Relaxed structures: Ti2Ge2SeS

One point defect at a time was put into Ti2Ge2SeS: Ge-on-Ti antisite (next to 4 Ge, 1 S and 4 Se); H interstitial. The perfect cell has 24 atoms. Its lattice was held, and the atoms relaxed.

A neutral Ge-on-Ti antisite (next to 4 Ge, 1 S and 4 Se) in Ti2Ge2SeS (P4mm), 24-atom cell, relaxed in LDA (GPAW):
{"group": "I4mm", "cell": {"a": 6.991, "c": 15.254}, "sites": [["Ge", "2a", 0, 0, 0.855], ["Ge", "8d", 0, 0.2499, 0.5015], ["Ge", "8d", 0, 0.2518, 0.0024], ["S", "2a", 0, 0, 0.1891], ["S", "2a", 0, 0, 0.6815], ["S", "4b", 0, 0.5, 0.1908], ["Se", "8c", 0.2435, 0.2435, 0.3084], ["Ti", "2a", 0, 0, 0.3636], ["Ti", "4b", 0, 0.5, 0.3658], ["Ti", "8c", 0.2496, 0.2496, 0.137]]}

A neutral H interstitial in Ti2Ge2SeS (P4mm), 24-atom cell, relaxed in LDA (GPAW):
25
Lattice="6.9911 0 0 0 6.9911 0 -3.4955 -3.4955 7.6271" pbc="T T T"
Ge 0.05 1.732 0.019
Ge 1.803 3.476 0.001
Ge 5.289 3.476 0.001
Ge 1.803 6.978 0.001
Ge 5.289 6.978 0.001
Ge 0.05 5.227 0.293
Ti 1.808 1.732 2.05
Ti 5.283 1.732 2.05
Ti 1.863 5.227 2.091
Ti 5.229 5.227 2.091
S 0.05 -0.016 2.896
S 3.546 -0.005 2.888
S 0.05 3.479 2.896
S 3.546 3.468 2.888
Se -1.705 -1.764 4.706
Se 1.806 -1.764 4.706
Se -1.67 1.732 4.664
Se 1.771 1.732 4.664
Ti 0.05 -0.013 5.565
Ti 3.546 -0.008 5.578
Ti 0.05 3.476 5.565
Ti 3.546 3.471 5.578
H 3.546 1.732 6.237
Ge 0.05 -1.764 7.619
Ge 0.05 1.732 7.623
